Relaxed structures: Cd10SSe9

In Cd10SSe9, one Se atom in 18 (site 8 of 9) was replaced by As or I. All runs used one cell of 40 atoms, in which the atoms and the lattice relaxed.

Cd10SSe9 (P1), relaxed in PBEsol:
40
Lattice="-0.5245 4.2827 7.4005 0.5275 4.2832 -7.4006 -17.5156 -2.1476 0.003" pbc="T T T"
Se -5.712 4.281 -5.373
Cd -3.08 4.282 -5.244
Se -12.826 2.136 -4.623
Cd -10.2 2.138 -4.431
Se -2.364 2.14 -3.878
Se -9.374 4.28 -3.144
Cd -6.743 4.281 -2.955
Se -16.499 2.136 -2.387
Cd -13.878 2.137 -2.213
Se -5.957 2.139 -1.646
Se -5.955 6.422 -1.646
Cd -3.332 2.141 -1.408
Cd -3.33 6.424 -1.408
Se -13.073 -0.005 -0.924
Se -13.071 4.278 -0.924
Cd -10.449 -0.003 -0.746
Cd -10.448 4.28 -0.746
S -2.629 -0.001 -0.193
S -2.628 4.282 -0.193
Cd -0.104 0 -0.005
Cd -0.103 4.283 -0.005
Se -9.671 2.138 0.56
Se -9.67 6.421 0.56
Cd -7.054 2.139 0.743
Cd -7.052 6.422 0.743
Se -16.777 -0.006 1.275
Se -16.775 4.277 1.275
Cd -14.148 -0.005 1.472
Cd -14.147 4.278 1.472
Se -6.238 4.28 2.028
Cd -3.606 4.282 2.156
Se -13.352 2.136 2.777
Cd -10.726 2.138 2.97
Se -2.89 2.14 3.523
Cd -0.271 2.142 3.694
Cd -0.27 6.425 3.694
Se -9.9 4.279 4.256
Cd -7.269 4.28 4.446
Se -17.025 2.135 5.014
Cd -14.404 2.136 5.188

As substituting for Se (site 8 of 9) in Cd10SSe9 (P1), 1 in 18, spin-polarized, relaxed in PBEsol:
40
Lattice="-0.5249 4.2688 7.3761 0.5281 4.2683 -7.3756 -17.6108 -2.1407 -0.0026" pbc="T T T"
Se -5.72 4.268 -5.357
Cd -3.093 4.273 -5.229
Se -12.896 2.114 -4.605
Cd -10.257 2.139 -4.427
Se -2.398 2.129 -3.863
Cd 0.211 2.133 -3.695
Se -9.397 4.265 -3.139
Cd -6.771 4.267 -2.953
Se -16.597 2.116 -2.386
Cd -13.977 2.178 -2.183
Se -5.987 2.129 -1.641
Se -5.975 6.403 -1.642
Cd -3.365 2.132 -1.398
Cd -3.349 6.403 -1.404
Se -13.142 -0.005 -0.939
As -13.099 4.263 -0.923
Cd -10.547 4.268 -0.759
Cd -10.51 -0.005 -0.737
S -2.631 0.001 -0.193
S -2.639 4.266 -0.19
Cd -0.107 0.003 -0.002
Cd -0.113 4.266 -0.001
Se -9.704 2.132 0.555
Se -9.695 6.398 0.556
Cd -7.094 2.128 0.74
Cd -7.082 6.406 0.741
Se -16.843 -0.006 1.268
Se -16.876 4.261 1.279
Cd -14.243 4.264 1.4
Cd -14.205 -0.006 1.465
Se -6.27 4.264 2.023
Cd -3.64 4.261 2.147
Se -13.423 2.143 2.771
Cd -10.785 2.122 2.95
Se -2.889 2.135 3.512
Cd -0.27 2.135 3.681
Se -9.958 4.265 4.239
Cd -7.325 4.265 4.429
Se -17.119 2.139 4.989
Cd -14.5 2.083 5.192

I substituting for Se (site 8 of 9) in Cd10SSe9 (P1), 1 in 18, relaxed in PBEsol:
40
Lattice="-0.5282 4.3105 7.4485 0.5347 4.3049 -7.4448 -17.6922 -2.1671 0.0025" pbc="T T T"
Se -5.735 4.302 -5.401
Cd -3.093 4.312 -5.279
Se -12.919 2.168 -4.664
Cd -10.264 2.119 -4.442
Se -2.445 2.144 -3.9
Cd 0.156 2.15 -3.733
Se -9.415 4.3 -3.214
Cd -6.754 4.303 -2.98
Cd -14.141 1.915 -2.365
Se -16.725 2.133 -2.408
Se -6.017 2.149 -1.651
Se -6.007 6.452 -1.65
Cd -3.381 2.151 -1.402
Cd -3.369 6.456 -1.409
Se -13.172 -0.01 -0.888
I -13.156 4.299 -0.924
Cd -10.512 -0.006 -0.784
Cd -10.146 4.303 -0.726
S -2.67 -0.006 -0.197
S -2.671 4.302 -0.191
Cd -0.152 0.013 -0.004
Cd -0.151 4.297 0
Se -9.729 2.107 0.589
Se -9.719 6.496 0.592
Cd -7.081 2.137 0.759
Cd -7.068 6.47 0.761
Se -16.979 -0.014 1.281
Se -17.008 4.293 1.289
Cd -14.372 -0.009 1.478
Cd -14.447 4.298 1.737
Se -6.3 4.3 2.04
Cd -3.656 4.298 2.164
Se -13.45 2.115 2.78
Cd -10.796 2.179 3.005
Se -2.936 2.155 3.551
Cd -0.321 2.156 3.7
Se -9.951 4.302 4.286
Cd -7.289 4.304 4.479
Se -17.253 2.144 5.04
Cd -14.671 2.384 5.076
